Monoclinic Ag10P2S8I3Cl from first principles

This crystal was modelled from Ag5PS4I2 (Amm2; itself made from Ag5PS4Cl2 by substitution) by replacing 25% of the I by Cl in an ordered pattern.

The DFT code relaxed the cell in PBEsol, with the DFT code's soft PAW datasets, plane waves to 420 eV, Gaussian smearing of 0.02 eV. A copy was also relaxed with the machine-learned potential PET-MAD-S 1.6.

Computing times, on virtual CPUs of a shared Intel Xeon (Granite Rapids) server
Method | k-points | One run
PBEsol | 3×3×3 | 3.8 min on 2 CPUs
r2SCAN | 3×3×3 | 2.4 min on 2 CPUs
PET-MAD-S 1.6 | n/a | under 1 s on 1 CPU
One run is the wall time to compute the 24-atom cell from scratch, at fixed geometry with those k-points, plus any analysis of its bands, orbitals and charges, which differs between methods.

Spin-orbit coupling is left out of the properties listed below, though the crystal holds I. The formation energy's elemental references include the I2 molecule, orthorhombic P and the S8 molecule.

Monoclinic, Cm (No. 8), with a = 12.843 Å, b = 14.923 Å, c = 6.411 Å, β = 119.9°
P 4b (0.2490, 0.2508, 0.536)
S 4b (0.2472, 0.1377, 0.343), 4b (0.2494, 0.3638, 0.346), 4b (0.4016, 0.2424, 0.875), 4b (0.1024, 0.2574, 0.590)
Ag 4b (0.4531, 0.3631, 0.393), 4b (0.4139, 0.1685, 0.259), 2a (0.2935, 0, 0.595), 2a (0.7106, 0, 0.529), 4b (0.0784, 0.3490, 0.920), 4b (0.0457, 0.1356, 0.976)
Cl 2a (0.5708, 0, 0.714)
I 2a (0.1035, 0, 0.741), 2a (0.8948, 0, 0.039), 2a (0.4453, 0, 0.093)

At 0 K, PET-MAD-S 1.6 finds a vibration that is very soft or unstable. Its PBEsol energy of mixing from Ag5PS4I2 and Ag5PS4Cl2 in the Amm2 structure is −4 meV/atom.

Method | Band gap (eV) | Formation energy (eV/atom) | Volume per atom (Å³) | Harmonic-mean electron mass (m_e)
PBEsol | 0.97 | −0.246 | 22.19 | 0.178
PET-MAD-S 1.6 | n/a | −0.337 | 23.30 | n/a

In PBEsol the gap is indirect; the valence edge is mainly I p and Ag d; the conduction edge is mainly Ag s and S s. r2SCAN in a DFT program disagrees on the band gap, giving 1.50 eV.